Monoclinic CsRbSb2F8 from first principles

CsRbSb2F8 was derived from CsAsF4 (C2) by replacing 50% of the Cs by Rb in an ordered pattern, then replacing As by Sb.

Our DFT code relaxed the cell in PBEsol, with our DFT code's soft PAW datasets, plane waves to 420 eV, Gaussian smearing of 0.02 eV. That geometry also served for the hybrid HSE06 (our DFT code). A copy was also relaxed with the machine-learned potential SevenNet-l3i5+D3(BJ).

Computing times, on virtual CPUs of a shared AMD EPYC server
Method | k-points | One run
PBEsol (our DFT code) | 6×6×3 | 65 s on 1 CPU
r2SCAN (our DFT code) | 6×6×3 | 51 s on 1 CPU
TASK (VASP) | 6×6×3 | not given
PBE0 (VASP) | 3×3×2 | not given
HSE06 (our DFT code) | 3×3×2 | 55 s on 1 CPU
HSE06+BSE (VASP) | 5×5×3 | not given
SevenNet-l3i5+D3(BJ) | n/a | under 1 s on 1 CPU
One run is the wall time to compute the 12-atom cell from scratch, at fixed geometry with those k-points, plus any analysis of its bands, orbitals and charges, which differs between methods. The time of a method with +BSE in its name includes its semilocal bands and screening, but not the run whose gap it borrows.

Spin-orbit coupling is left out of the properties listed below, though the crystal holds Sb.

The crystal is monoclinic (C2). Its primitive cell in POSCAR format:
CsRbSb2F8
1.0
0 -4.7763 0
2.3651 2.3881 6.3372
-7.7843 0 0.9189
F Sb Rb Cs
8 2 1 1
Direct
0.4426 0.8292 0.8108
0.8543 0.798 0.282
0.0563 0.202 0.718
0.6134 0.1708 0.1892
0.0099 0.5162 0.587
0.4698 0.4464 0.0652
0.0234 0.5536 0.9348
0.4937 0.4838 0.413
0.3066 0.5114 0.759
0.7951 0.4886 0.241
0.034 0 0
0.4834 0 0.5

Cs has 6 F at 2.94 to 3.17 Å; Rb has 8 F at 2.88 to 3.11 Å; Sb has 4 F at 1.97 to 2.09 Å.

Band gap (eV): PBEsol gives 4.34, HSE06 gives 5.68
Formation energy (eV/atom): PBEsol gives −2.533, SevenNet-l3i5+D3(BJ) gives −2.639
Volume per atom (Å³): PBEsol gives 20.50, SevenNet-l3i5+D3(BJ) gives 19.73
Harmonic-mean electron mass (m_e): PBEsol gives 1.597
Mean electronic permittivity: PBEsol gives 2.44

In PBEsol the valence edge is mainly F p and Sb s; the conduction edge is mainly Sb p. Local-orbital LDA in the program CP2K has no result, as its relaxation didn't settle in 14 steps. Excitons were added by the Bethe-Salpeter equation (HSE06+BSE, in VASP), on PBEsol bands moved rigidly to the gap of HSE06. In tests, such excitons' binding energies lay up to 35% above those of published calculations. The ions are held still. In a polar crystal their screening weakens the real binding, at times severalfold if it is well under 1 eV. The equation's k-mesh and limited bands can put its refractive index 5% off, or 10% near the absorption edge. HSE06's gap is often 1 to 3 eV too narrow in a wide-gap crystal, and about 1 eV in a thin film, which puts the excitons too low by as much, and an index up to 15% too high. In HSE06+BSE, the lowest direct exciton's binding energy is 1.67 eV, the lowest bright exciton's energy is 4.01 eV and the mean refractive index at 589 nm is 1.70. The binding energy counts from the smallest direct gap, and that exciton is bright.

At 0 K, PBEsol finds it unstable against strain.